Relaxed structures: MoSTe

One point defect at a time was put into MoSTe: Mo-on-Te antisite (site 1 of 3); H interstitial. The perfect cell has 36 atoms. Its lattice was held, and the atoms relaxed.

MoSTe (P3m1), relaxed in r2SCAN+rVV10:
{"group": "P3m1", "cell": {"a": 3.352, "c": 20.003}, "sites": [["Mo", "1a", 0, 0, 0.3235], ["Mo", "1b", "1/3", "2/3", 0.6934], ["Mo", "1c", "2/3", "1/3", 0.9895], ["S", "1a", 0, 0, 0.7667], ["S", "1b", "1/3", "2/3", 0.0646], ["S", "1b", "1/3", "2/3", 0.9143], ["Te", "1a", 0, 0, 0.5989], ["Te", "1c", "2/3", "1/3", 0.2301], ["Te", "1c", "2/3", "1/3", 0.4169]]}

A neutral Mo-on-Te antisite (site 1 of 3) in MoSTe (P3m1), 36-atom cell, spin-polarized, relaxed in rVV10 (doubtful):
{"group": "P3m1", "cell": {"a": 6.807, "c": 19.995}, "sites": [["Mo", "1a", 0, 0, 0.4075], ["Mo", "1a", 0, 0, 0.9886], ["Mo", "1b", "1/3", "2/3", 0.6934], ["Mo", "1c", "2/3", "1/3", 0.3263], ["Mo", "3d", 0.1603, 0.3206, 0.3271], ["Mo", "3d", 0.3332, 0.1666, 0.6936], ["Mo", "3d", 0.5, 0, 0.9888], ["S", "1b", "1/3", "2/3", 0.0651], ["S", "1b", "1/3", "2/3", 0.9128], ["S", "1c", "2/3", "1/3", 0.7679], ["S", "3d", 0.1669, 0.3339, 0.7677], ["S", "3d", 0.3333, 0.1667, 0.0647], ["S", "3d", 0.3335, 0.1667, 0.9126], ["Te", "1a", 0, 0, 0.2249], ["Te", "1c", "2/3", "1/3", 0.5977], ["Te", "3d", 0.1657, 0.3315, 0.5972], ["Te", "3d", 0.5008, 0.0016, 0.4223], ["Te", "3d", 0.5009, 0.0017, 0.2286]]}

A neutral H interstitial in MoSTe (P3m1), 36-atom cell, spin-polarized, relaxed in r2SCAN+rVV10:
{"group": "P3m1", "cell": {"a": 6.704, "c": 20.003}, "sites": [["H", "1b", "1/3", "2/3", 0.6874], ["Mo", "1a", 0, 0, 0.3222], ["Mo", "1b", "1/3", "2/3", 0.9894], ["Mo", "1c", "2/3", "1/3", 0.6918], ["Mo", "3d", 0.0002, 0.5001, 0.3222], ["Mo", "3d", 0.1669, 0.3339, 0.6926], ["Mo", "3d", 0.3333, 0.1666, 0.9895], ["S", "1a", 0, 0, 0.7655], ["S", "1c", "2/3", "1/3", 0.0644], ["S", "1c", "2/3", "1/3", 0.9146], ["S", "3d", 0.1666, 0.3333, 0.9145], ["S", "3d", 0.1667, 0.3334, 0.0644], ["S", "3d", 0.503, 0.006, 0.7665], ["Te", "1a", 0, 0, 0.5973], ["Te", "1b", "1/3", "2/3", 0.2286], ["Te", "1b", "1/3", "2/3", 0.4156], ["Te", "3d", 0.3333, 0.1667, 0.2287], ["Te", "3d", 0.3335, 0.1667, 0.4155], ["Te", "3d", 0.5014, 0.0029, 0.5954]]}

A neutral H interstitial in MoSTe (P3m1), 36-atom cell, spin-polarized, relaxed in rVV10:
{"group": "P3m1", "cell": {"a": 6.807, "c": 19.995}, "sites": [["H", "1b", "1/3", "2/3", 0.6878], ["Mo", "1a", 0, 0, 0.3217], ["Mo", "1b", "1/3", "2/3", 0.9893], ["Mo", "1c", "2/3", "1/3", 0.6926], ["Mo", "3d", 0.0002, 0.5001, 0.3216], ["Mo", "3d", 0.1672, 0.3345, 0.6936], ["Mo", "3d", 0.3333, 0.1666, 0.9893], ["S", "1a", 0, 0, 0.7671], ["S", "1c", "2/3", "1/3", 0.0652], ["S", "1c", "2/3", "1/3", 0.9136], ["S", "3d", 0.1666, 0.3333, 0.9134], ["S", "3d", 0.1667, 0.3334, 0.0652], ["S", "3d", 0.5032, 0.0064, 0.7683], ["Te", "1a", 0, 0, 0.5967], ["Te", "1b", "1/3", "2/3", 0.2265], ["Te", "1b", "1/3", "2/3", 0.4167], ["Te", "3d", 0.3333, 0.1666, 0.2265], ["Te", "3d", 0.3335, 0.1667, 0.4166], ["Te", "3d", 0.5014, 0.0028, 0.5945]]}
